Relaxed structures: Ca2MgZn3

One point defect at a time was put into Ca2MgZn3: Ca-on-Mg antisite; Ca interstitial; Zn interstitial. The perfect cell has 24 atoms. Its lattice was held, and the atoms relaxed.

Ca2MgZn3 (R-3m), relaxed in PBEsol:
{"group": "R-3m", "cell": {"a": 5.63, "c": 13.718}, "sites": [["Ca", "6c", 0, 0, 0.3775], ["Mg", "3a", 0, 0, 0], ["Zn", "9d", 0, 0.5, 0.5]]}

A neutral Ca-on-Mg antisite in Ca2MgZn3 (R-3m), 24-atom cell, relaxed in r2SCAN:
{"group": "R-3m", "cell": {"a": 11.368, "c": 13.806}, "sites": [["Ca", "3a", 0, 0, 0], ["Ca", "6c", 0, 0, 0.3761], ["Ca", "18h", 0.0081, 0.5041, 0.3786], ["Mg", "9e", 0, 0.5, 0], ["Zn", "18g", 0, 0.2503, 0.5], ["Zn", "18h", 0.0901, 0.1803, 0.1691]]}

A neutral Ca-on-Mg antisite in Ca2MgZn3 (R-3m), 24-atom cell, relaxed in PBEsol:
{"group": "R-3m", "cell": {"a": 11.259, "c": 13.718}, "sites": [["Ca", "3a", 0, 0, 0], ["Ca", "6c", 0, 0, 0.3772], ["Ca", "18h", 0.0076, 0.5038, 0.3786], ["Mg", "9e", 0, 0.5, 0], ["Zn", "18g", 0, 0.2504, 0.5], ["Zn", "18h", 0.0882, 0.1764, 0.1699]]}

A neutral Ca interstitial in Ca2MgZn3 (R-3m), 24-atom cell, relaxed in r2SCAN:
25
Lattice="-5.6839 3.2816 -4.6019 5.6839 3.2816 -4.6019 0 -6.5632 -4.6019" pbc="T T T"
Ca -0.034 -0.658 -10.839
Ca -0.033 3.174 -10.207
Ca 2.921 -1.619 -9.751
Ca -2.989 -1.619 -9.75
Mg 5.65 -3.28 -9.166
Mg -2.787 1.618 -9.147
Mg 2.721 1.619 -9.147
Ca -0.033 0.304 -7.917
Zn -0.032 3.462 -7.463
Zn -3.792 -2.178 -7.055
Zn 3.725 -2.178 -7.056
Zn -0.033 -4.92 -6.872
Zn -1.299 -2.451 -6.864
Zn 1.233 -2.452 -6.863
Zn -2.878 0.092 -6.805
Zn 2.812 0.092 -6.805
Zn -1.963 2.387 -6.56
Zn 1.897 2.386 -6.559
Ca -0.033 -0.023 -4.918
Mg -0.033 3.189 -4.587
Ca -0.034 -3.294 -4.085
Ca -2.977 1.584 -3.871
Ca 2.911 1.584 -3.871
Zn -1.321 -0.798 -2.29
Zn 1.255 -0.799 -2.29

A neutral Ca interstitial in Ca2MgZn3 (R-3m), 24-atom cell, relaxed in PBEsol:
25
Lattice="-5.6296 3.2503 -4.5726 5.6296 3.2503 -4.5726 0 -6.5006 -4.5726" pbc="T T T"
Mg -0.033 -0.024 -13.648
Ca -0.032 -0.699 -10.732
Ca -0.033 3.136 -10.187
Ca -2.969 -1.596 -9.686
Ca 2.903 -1.596 -9.686
Mg -2.749 1.613 -9.086
Mg 2.683 1.613 -9.086
Ca -0.033 0.324 -7.868
Zn -0.033 3.44 -7.483
Zn -3.794 -2.17 -7.018
Zn 3.728 -2.17 -7.018
Zn -0.033 -4.877 -6.815
Zn -1.299 -2.404 -6.826
Zn 1.233 -2.404 -6.826
Zn -2.842 0.085 -6.764
Zn 2.775 0.084 -6.765
Zn -1.932 2.376 -6.493
Zn 1.866 2.375 -6.493
Ca -0.033 -0.026 -4.887
Mg -0.033 3.143 -4.551
Ca -0.033 -3.251 -4.082
Ca -2.949 1.568 -3.835
Ca 2.884 1.568 -3.835
Zn -1.311 -0.795 -2.277
Zn 1.245 -0.795 -2.277

A neutral Zn interstitial in Ca2MgZn3 (R-3m), 24-atom cell, relaxed in r2SCAN (doubtful: the result may have an error that comes from the set-up or the analysis):
25
Lattice="-5.6839 3.2816 -4.6019 5.6839 3.2816 -4.6019 0 -6.5632 -4.6019" pbc="T T T"
Mg -0.033 0.083 -13.702
Zn -0.033 -0.9 -11.145
Ca -0.034 3.353 -10.165
Ca -2.821 -1.601 -9.702
Ca 2.754 -1.601 -9.702
Mg -0.033 -3.21 -9.203
Mg -2.885 1.707 -9.1
Mg 2.818 1.707 -9.099
Ca -0.033 0.254 -8.378
Zn -0.031 3.352 -7.308
Zn -4.104 -2.31 -6.885
Zn 4.038 -2.311 -6.885
Zn -2.848 -0.134 -6.885
Zn 2.781 -0.136 -6.886
Zn -0.033 -4.77 -6.837
Zn -1.384 -2.43 -6.837
Zn 1.317 -2.43 -6.837
Zn -2.033 2.198 -6.543
Zn 1.969 2.197 -6.542
Ca -0.033 0.135 -5.1
Ca -0.033 -3.21 -4.083
Ca -3.033 1.621 -3.776
Ca 2.967 1.621 -3.775
Zn -1.289 -0.622 -2.284
Zn 1.223 -0.623 -2.283

A neutral Zn interstitial in Ca2MgZn3 (R-3m), 24-atom cell, relaxed in PBEsol (doubtful: the result may have an error that comes from the set-up or the analysis):
25
Lattice="-5.6296 3.2503 -4.5726 5.6296 3.2503 -4.5726 0 -6.5006 -4.5726" pbc="T T T"
Mg -0.033 0.064 -13.607
Zn -0.033 -0.903 -11.042
Ca -0.032 3.319 -10.13
Ca -2.799 -1.582 -9.638
Ca 2.734 -1.582 -9.637
Mg -0.033 -3.18 -9.161
Mg -2.843 1.698 -9.035
Mg 2.778 1.698 -9.036
Ca -0.033 0.252 -8.31
Zn -0.035 3.324 -7.313
Zn -0.033 -4.732 -6.797
Zn -1.375 -2.405 -6.797
Zn 1.31 -2.404 -6.797
Zn -4.071 -2.291 -6.848
Zn 4.005 -2.29 -6.848
Zn -2.822 -0.125 -6.847
Zn 2.757 -0.124 -6.846
Zn -2.002 2.184 -6.471
Zn 1.934 2.185 -6.472
Ca -0.033 0.125 -5.064
Ca -0.033 -3.18 -4.071
Ca -3.004 1.605 -3.739
Ca 2.939 1.605 -3.741
Zn -1.284 -0.624 -2.273
Zn 1.217 -0.622 -2.274
